Relaxed structures: HfSnS2Se2

Hydrostatic pressure was applied to HfSnS2Se2. The atoms and the lattice relaxed at each pressure.

HfSnS2Se2 (P3m1), relaxed in PBE+D3(BJ) (VASP):
{"group": "P3m1", "cell": {"a": 3.702, "c": 11.998}, "sites": [["Hf", "1c", "2/3", "1/3", 0.1379], ["S", "1a", 0, 0, 0.4917], ["S", "1b", "1/3", "2/3", 0.2523], ["Se", "1a", 0, 0, 0.0029], ["Se", "1c", "2/3", "1/3", 0.7505], ["Sn", "1b", "1/3", "2/3", 0.6147]]}

HfSnS2Se2 (P3m1), relaxed in LDA (GPAW):
{"group": "P3m1", "cell": {"a": 3.659, "c": 11.834}, "sites": [["Hf", "1c", "2/3", "1/3", 0.1382], ["S", "1a", 0, 0, 0.4908], ["S", "1b", "1/3", "2/3", 0.2533], ["Se", "1a", 0, 0, 0.0028], ["Se", "1c", "2/3", "1/3", 0.7504], ["Sn", "1b", "1/3", "2/3", 0.6145]]}

HfSnS2Se2 (P3m1), relaxed in optB88-vdW (CP2K):
{"group": "P3m1", "cell": {"a": 3.767, "c": 12.213}, "sites": [["Hf", "1c", "2/3", "1/3", 0.1401], ["S", "1a", 0, 0, 0.49], ["S", "1b", "1/3", "2/3", 0.2511], ["Se", "1a", 0, 0, 0.0084], ["Se", "1c", "2/3", "1/3", 0.7475], ["Sn", "1b", "1/3", "2/3", 0.6129]]}

HfSnS2Se2 (P3m1), at 1 GPa, relaxed in PBE+D3(BJ) (VASP):
{"group": "P3m1", "cell": {"a": 3.684, "c": 11.766}, "sites": [["Hf", "1c", "2/3", "1/3", 0.1381], ["S", "1a", 0, 0, 0.489], ["S", "1b", "1/3", "2/3", 0.255], ["Se", "1a", 0, 0, 0.0002], ["Se", "1c", "2/3", "1/3", 0.7531], ["Sn", "1b", "1/3", "2/3", 0.6146]]}

HfSnS2Se2 (P3m1), at 1 GPa, relaxed in LDA (GPAW):
{"group": "P3m1", "cell": {"a": 3.642, "c": 11.606}, "sites": [["Hf", "1c", "2/3", "1/3", 0.1383], ["S", "1a", 0, 0, 0.4881], ["S", "1b", "1/3", "2/3", 0.2561], ["Se", "1a", 0, 0, 0.9999], ["Se", "1c", "2/3", "1/3", 0.7531], ["Sn", "1b", "1/3", "2/3", 0.6145]]}

HfSnS2Se2 (P3m1), at 1 GPa, relaxed in optB88-vdW (CP2K):
{"group": "P3m1", "cell": {"a": 3.75, "c": 11.966}, "sites": [["Hf", "1c", "2/3", "1/3", 0.1399], ["S", "1a", 0, 0, 0.4877], ["S", "1b", "1/3", "2/3", 0.2534], ["Se", "1a", 0, 0, 0.0054], ["Se", "1c", "2/3", "1/3", 0.7503], ["Sn", "1b", "1/3", "2/3", 0.6131]]}

HfSnS2Se2 (P3m1), at 2 GPa, relaxed in PBE+D3(BJ) (VASP):
{"group": "P3m1", "cell": {"a": 3.668, "c": 11.599}, "sites": [["Hf", "1c", "2/3", "1/3", 0.1382], ["S", "1a", 0, 0, 0.4871], ["S", "1b", "1/3", "2/3", 0.257], ["Se", "1a", 0, 0, 0.9981], ["Se", "1c", "2/3", "1/3", 0.755], ["Sn", "1b", "1/3", "2/3", 0.6145]]}

HfSnS2Se2 (P3m1), at 2 GPa, relaxed in LDA (GPAW):
{"group": "P3m1", "cell": {"a": 3.627, "c": 11.448}, "sites": [["Hf", "1c", "2/3", "1/3", 0.1384], ["S", "1a", 0, 0, 0.4862], ["S", "1b", "1/3", "2/3", 0.258], ["Se", "1a", 0, 0, 0.9979], ["Se", "1c", "2/3", "1/3", 0.7551], ["Sn", "1b", "1/3", "2/3", 0.6144]]}

HfSnS2Se2 (P3m1), at 2 GPa, relaxed in optB88-vdW (CP2K):
{"group": "P3m1", "cell": {"a": 3.733, "c": 11.788}, "sites": [["Hf", "1c", "2/3", "1/3", 0.1395], ["S", "1a", 0, 0, 0.4863], ["S", "1b", "1/3", "2/3", 0.255], ["Se", "1a", 0, 0, 0.0029], ["Se", "1c", "2/3", "1/3", 0.7527], ["Sn", "1b", "1/3", "2/3", 0.6136]]}

HfSnS2Se2 (P3m1), at 4 GPa, relaxed in PBE+D3(BJ) (VASP):
{"group": "P3m1", "cell": {"a": 3.638, "c": 11.363}, "sites": [["Hf", "1c", "2/3", "1/3", 0.1384], ["S", "1a", 0, 0, 0.4842], ["S", "1b", "1/3", "2/3", 0.2602], ["Se", "1a", 0, 0, 0.9951], ["Se", "1c", "2/3", "1/3", 0.7578], ["Sn", "1b", "1/3", "2/3", 0.6144]]}

HfSnS2Se2 (P3m1), at 4 GPa, relaxed in LDA (GPAW):
{"group": "P3m1", "cell": {"a": 3.599, "c": 11.231}, "sites": [["Hf", "1c", "2/3", "1/3", 0.1384], ["S", "1a", 0, 0, 0.4835], ["S", "1b", "1/3", "2/3", 0.261], ["Se", "1a", 0, 0, 0.9948], ["Se", "1c", "2/3", "1/3", 0.7579], ["Sn", "1b", "1/3", "2/3", 0.6144]]}

HfSnS2Se2 (P3m1), at 4 GPa, relaxed in optB88-vdW (CP2K):
{"group": "P3m1", "cell": {"a": 3.703, "c": 11.536}, "sites": [["Hf", "1c", "2/3", "1/3", 0.1394], ["S", "1a", 0, 0, 0.4838], ["S", "1b", "1/3", "2/3", 0.2578], ["Se", "1a", 0, 0, 0.9996], ["Se", "1c", "2/3", "1/3", 0.7557], ["Sn", "1b", "1/3", "2/3", 0.6137]]}
